Relaxed structures: Mo4SeTe7

In Mo4SeTe7, every Mo atom was replaced by Sn or W. Each began in the structure of Mo4SeTe7, and the atoms and the lattice relaxed within its symmetry.

Mo4SeTe7 (Cm), relaxed in rev-vdW-DF2 (CP2K):
{"group": "Cm", "cell": {"a": 29.036, "b": 3.553, "c": 6.149, "beta": 102.19}, "sites": [["Mo", "2a", 0.1257, 0.5, 0.2927], ["Mo", "2a", 0.1259, 0, 0.7914], ["Mo", "2a", 0.3726, 0, 0.6991], ["Mo", "2a", 0.3727, 0.5, 0.2137], ["Se", "2a", 0.3162, 0.5, 0.4837], ["Te", "2a", 0.0612, 0, 0.3944], ["Te", "2a", 0.0615, 0.5, 0.8944], ["Te", "2a", 0.1902, 0.5, 0.024], ["Te", "2a", 0.1905, 0, 0.522], ["Te", "2a", 0.3087, 0, 0.9756], ["Te", "2a", 0.4363, 0, 0.1023], ["Te", "2a", 0.4386, 0.5, 0.6067]]}

Sn4SeTe7 (Cm), unstable to distortion according to a learned potential, relaxed in rVV10 (our DFT code) (doubtful: it relaxed to a cell whose proportions differ from the given one's by over 8%):
{"group": "Cm", "cell": {"a": 25.632, "b": 4.587, "c": 7.274, "beta": 103.46}, "sites": [["Se", "2a", 0.1946, 0, 0.8038], ["Sn", "2a", 0.1274, 0, 0.4191], ["Sn", "2a", 0.1321, 0.5, 0.9044], ["Sn", "2a", 0.3705, 0.5, 0.5897], ["Sn", "2a", 0.3736, 0, 0.0891], ["Te", "2a", 0.0453, 0, 0.6579], ["Te", "2a", 0.0478, 0.5, 0.1497], ["Te", "2a", 0.1983, 0.5, 0.3158], ["Te", "2a", 0.2986, 0, 0.6892], ["Te", "2a", 0.3024, 0.5, 0.1831], ["Te", "2a", 0.4543, 0.5, 0.3511], ["Te", "2a", 0.4552, 0, 0.8471]]}

Sn4SeTe7 (Cm), unstable to distortion according to a learned potential, relaxed in rev-vdW-DF2 (CP2K):
{"group": "Cm", "cell": {"a": 26.683, "b": 4.332, "c": 7.356, "beta": 103.71}, "sites": [["Se", "2a", 0.1894, 0, 0.8277], ["Sn", "2a", 0.1297, 0, 0.4544], ["Sn", "2a", 0.1314, 0.5, 0.9346], ["Sn", "2a", 0.3708, 0.5, 0.5561], ["Sn", "2a", 0.3719, 0, 0.0579], ["Te", "2a", 0.0399, 0, 0.6631], ["Te", "2a", 0.042, 0.5, 0.1596], ["Te", "2a", 0.1956, 0.5, 0.3367], ["Te", "2a", 0.3044, 0, 0.6667], ["Te", "2a", 0.3046, 0.5, 0.1621], ["Te", "2a", 0.4601, 0, 0.8418], ["Te", "2a", 0.4601, 0.5, 0.3392]]}

W4SeTe7 (Cm), relaxed in rev-vdW-DF2 (CP2K):
{"group": "Cm", "cell": {"a": 29.128, "b": 3.551, "c": 6.145, "beta": 102.15}, "sites": [["Se", "2a", 0.3162, 0.5, 0.4841], ["Te", "2a", 0.0611, 0, 0.394], ["Te", "2a", 0.0614, 0.5, 0.8943], ["Te", "2a", 0.1901, 0.5, 0.0237], ["Te", "2a", 0.1905, 0, 0.522], ["Te", "2a", 0.3089, 0, 0.9755], ["Te", "2a", 0.4361, 0, 0.102], ["Te", "2a", 0.4388, 0.5, 0.6073], ["W", "2a", 0.1256, 0.5, 0.2928], ["W", "2a", 0.1259, 0, 0.791], ["W", "2a", 0.3727, 0.5, 0.2153], ["W", "2a", 0.3727, 0, 0.698]]}

Sn4SeTe7 (Cm), held on the lattice of Mo4SeTe7, relaxed in r2SCAN+rVV10 (our DFT code):
{"group": "Cm", "cell": {"a": 28.837, "b": 3.511, "c": 6.08, "beta": 102.13}, "sites": [["Se", "2a", 0.1884, 0, 0.5763], ["Sn", "2a", 0.1172, 0, 0.8178], ["Sn", "2a", 0.1396, 0.5, 0.2823], ["Sn", "2a", 0.3626, 0.5, 0.2424], ["Sn", "2a", 0.3871, 0, 0.6831], ["Te", "2a", 0.0345, 0.5, 0.9163], ["Te", "2a", 0.0555, 0, 0.3798], ["Te", "2a", 0.2183, 0.5, 0.0343], ["Te", "2a", 0.2771, 0.5, 0.4461], ["Te", "2a", 0.3061, 0, 0.8977], ["Te", "2a", 0.4448, 0, 0.1268], ["Te", "2a", 0.4687, 0.5, 0.597]]}

Sn4SeTe7 (Cm), held on the lattice of Mo4SeTe7, relaxed in rVV10 (our DFT code):
{"group": "Cm", "cell": {"a": 28.926, "b": 3.567, "c": 6.177, "beta": 102.25}, "sites": [["Se", "2a", 0.1912, 0, 0.5741], ["Sn", "2a", 0.1193, 0, 0.8162], ["Sn", "2a", 0.1385, 0.5, 0.2877], ["Sn", "2a", 0.3642, 0.5, 0.2363], ["Sn", "2a", 0.3845, 0, 0.6839], ["Te", "2a", 0.0363, 0.5, 0.911], ["Te", "2a", 0.0542, 0, 0.3801], ["Te", "2a", 0.2171, 0.5, 0.0339], ["Te", "2a", 0.2783, 0.5, 0.449], ["Te", "2a", 0.3032, 0, 0.9023], ["Te", "2a", 0.4463, 0, 0.1245], ["Te", "2a", 0.4668, 0.5, 0.6008]]}

Sn4SeTe7 (Cm), held on the lattice of Mo4SeTe7, relaxed in rev-vdW-DF2 (CP2K):
{"group": "Cm", "cell": {"a": 29.03, "b": 3.553, "c": 6.15, "beta": 102.2}, "sites": [["Se", "2a", 0.3082, 0.5, 0.4286], ["Sn", "2a", 0.1153, 0.5, 0.312], ["Sn", "2a", 0.1362, 0, 0.7604], ["Sn", "2a", 0.3611, 0, 0.7129], ["Sn", "2a", 0.3806, 0.5, 0.1879], ["Te", "2a", 0.0332, 0, 0.3976], ["Te", "2a", 0.0535, 0.5, 0.8722], ["Te", "2a", 0.197, 0.5, 0.0966], ["Te", "2a", 0.2222, 0, 0.5504], ["Te", "2a", 0.2834, 0, 0.9716], ["Te", "2a", 0.4461, 0.5, 0.6217], ["Te", "2a", 0.4632, 0, 0.088]]}
